Relaxed structures: Na3Sb

In strained Na3Sb, one Sb atom in 8 was replaced by Sn or Bi. All runs used one cell of 32 atoms, in which the atoms and the lattice normal to the strained plane relaxed.

Sn substituting for Sb in Na3Sb (Cmcm), under -1.2% of biaxial strain in the (11-20) plane, 1 in 8, spin-polarized, relaxed in PBEsol (VASP):
{"group": "Fmm2", "cell": {"a": 10.725, "b": 18.634, "c": 18.154}, "sites": [["Na", "4a", 0, 0, 0.3748], ["Na", "4a", 0, 0, 0.8762], ["Na", "8b", 0.25, 0.25, 0.1237], ["Na", "8c", 0, 0.0838, 0.2082], ["Na", "8c", 0, 0.0854, 0.7088], ["Na", "8c", 0, 0.1665, 0.0407], ["Na", "8c", 0, 0.1671, 0.5415], ["Na", "8c", 0, 0.247, 0.3743], ["Na", "8d", 0.2483, 0, 0.1259], ["Na", "16e", 0.2495, 0.1667, 0.7915], ["Na", "16e", 0.25, 0.0847, 0.4593], ["Sb", "4a", 0, 0, 0.0434], ["Sb", "8b", 0.25, 0.25, 0.4558], ["Sb", "8c", 0, 0.2487, 0.2069], ["Sb", "8d", 0.2494, 0, 0.7934], ["Sn", "4a", 0, 0, 0.5436]]}

Bi substituting for Sb in Na3Sb (Cmcm), under -1.2% of biaxial strain in the (11-20) plane, 1 in 8, relaxed in PBEsol (VASP):
{"group": "Fmm2", "cell": {"a": 10.729, "b": 18.634, "c": 18.154}, "sites": [["Bi", "4a", 0, 0, 0.5436], ["Na", "4a", 0, 0, 0.3746], ["Na", "4a", 0, 0, 0.8761], ["Na", "8b", 0.25, 0.25, 0.1239], ["Na", "8c", 0, 0.0837, 0.2087], ["Na", "8c", 0, 0.0841, 0.7097], ["Na", "8c", 0, 0.1659, 0.0413], ["Na", "8c", 0, 0.1679, 0.5412], ["Na", "8c", 0, 0.2497, 0.3739], ["Na", "8d", 0.2481, 0, 0.1267], ["Na", "16e", 0.2491, 0.0839, 0.9583], ["Na", "16e", 0.2496, 0.1664, 0.2912], ["Sb", "4a", 0, 0, 0.0435], ["Sb", "8b", 0.25, 0.25, 0.4562], ["Sb", "8c", 0, 0.2496, 0.2064], ["Sb", "8d", 0.2495, 0, 0.7938]]}
